Relaxed structures from a DFT study of SiGe (F-43m) with Al on 1.56% of the Si sites (3.7×10²⁰ cm⁻³); ordered alloy, periodic array of neutral dopants, at the undoped r2SCAN lattice

They can include metastable forms, forms that only their symmetry keeps from distorting, and reference structures, such as a clean host or a free molecule. Many lattices were held, and may come from another functional.

A doped cell (1 Al, 64 Ge and 63 Si atoms), relaxed in r2SCAN on the undoped crystal's lattice:
128
Lattice="0 11.0936 11.0936 11.0936 0 11.0936 11.0936 11.0936 0" pbc="T T T"
Ge -0.001 0.001 0.001
Ge 2.773 2.773 -0.001
Ge 8.321 8.321 -0.001
Si 1.384 1.39 1.39
Si 4.159 4.161 1.386
Si 6.933 6.934 1.386
Si 9.704 9.71 1.39
Ge 2.773 -0.001 2.773
Ge 5.546 2.773 2.773
Ge 2.771 5.546 2.774
Ge 8.321 5.547 2.773
Ge 5.547 8.322 2.774
Ge 11.094 8.321 2.773
Si 4.159 1.386 4.161
Si 1.382 4.16 4.16
Si 6.933 4.16 4.16
Si 4.159 6.934 4.159
Si 9.708 6.934 4.161
Si 6.933 9.712 4.16
Si 12.48 9.707 4.161
Si 9.711 12.476 4.178
Ge 2.771 2.774 5.546
Ge 8.321 2.773 5.547
Ge 5.546 5.547 5.547
Ge 2.773 8.321 5.548
Ge 8.32 8.322 5.546
Ge 13.861 8.326 5.542
Ge 11.1 11.087 5.542
Ge 8.34 13.847 5.566
Si 6.933 1.386 6.934
Si 4.159 4.159 6.934
Si 9.708 4.161 6.934
Si 1.384 6.93 6.93
Si 6.934 6.934 6.934
Si 12.483 6.934 6.934
Si 4.163 9.71 6.93
Si 9.707 9.709 6.934
Si 15.253 9.705 6.934
Si 6.952 12.476 6.938
Si 12.478 12.48 6.934
Si 9.711 15.235 6.938
Ge 8.321 -0.001 8.321
Ge 5.547 2.774 8.322
Ge 11.094 2.773 8.321
Ge 2.773 5.548 8.321
Ge 8.32 5.546 8.322
Ge 13.861 5.542 8.326
Ge -0.001 8.319 8.319
Ge 5.546 8.321 8.321
Ge 11.093 8.319 8.319
Ge 16.645 8.326 8.326
Ge 2.774 11.094 8.319
Ge 8.316 11.087 8.326
Ge 13.868 11.094 8.319
Ge 11.1 13.871 8.326
Si 9.704 1.39 9.71
Si 6.933 4.16 9.712
Si 12.48 4.161 9.707
Si 4.163 6.93 9.71
Si 9.707 6.934 9.709
Si 15.253 6.934 9.705
Si 1.387 9.707 9.707
Si 6.934 9.707 9.707
Si 12.48 9.707 9.707
Si 18.026 9.707 9.707
Si 4.163 12.484 9.704
Si 9.707 12.48 9.705
Si 15.253 12.48 9.709
Si 6.933 15.254 9.702
Si 12.48 15.253 9.707
Si 9.704 18.024 9.704
Ge 11.1 5.542 11.087
Ge 2.774 8.319 11.094
Ge 8.316 8.326 11.087
Ge 13.868 8.319 11.094
Ge 5.546 11.093 11.093
Ge 11.093 11.094 11.094
Ge 16.645 11.087 11.087
Ge 8.32 13.868 11.091
Ge 13.861 13.871 11.087
Ge 19.412 13.869 11.104
Ge 5.547 16.64 11.091
Ge 11.094 16.641 11.093
Ge 16.642 16.639 11.104
Si 9.711 4.178 12.476
Si 6.952 6.938 12.476
Si 12.478 6.934 12.48
Si 4.163 9.704 12.484
Si 9.707 9.705 12.48
Si 15.253 9.709 12.48
Si 6.934 12.48 12.48
Si 12.483 12.48 12.48
Si 18.009 12.476 12.476
Si 15.25 15.235 12.476
Si 9.708 15.253 12.48
Si 12.483 18.024 12.484
Ge 8.34 5.566 13.847
Ge 16.621 13.847 13.847
Ge 11.1 8.326 13.871
Ge 8.32 11.091 13.868
Ge 13.861 11.087 13.871
Ge 19.412 11.104 13.869
Ge 11.096 13.868 13.868
Ge 22.177 13.869 13.869
Ge 13.877 16.639 13.869
Ge 16.642 19.404 13.869
Si 9.711 6.938 15.235
Si 15.25 12.476 15.235
Si 6.933 9.702 15.254
Si 12.48 9.707 15.253
Si 9.708 12.48 15.253
Si 12.485 15.254 15.254
Al 18.027 15.254 15.254
Si 15.25 18.031 15.272
Ge 5.547 11.091 16.64
Ge 11.094 11.093 16.641
Ge 16.642 11.104 16.639
Ge 13.877 13.869 16.639
Ge 11.096 16.64 16.64
Ge 22.177 16.639 16.639
Ge 19.412 19.404 16.639
Ge 16.621 16.66 16.66
Si 9.704 9.704 18.024
Si 12.483 12.484 18.024
Si 15.25 15.272 18.031
Si 18.009 18.031 18.031
Ge 16.642 13.869 19.404
Ge 19.412 16.639 19.404
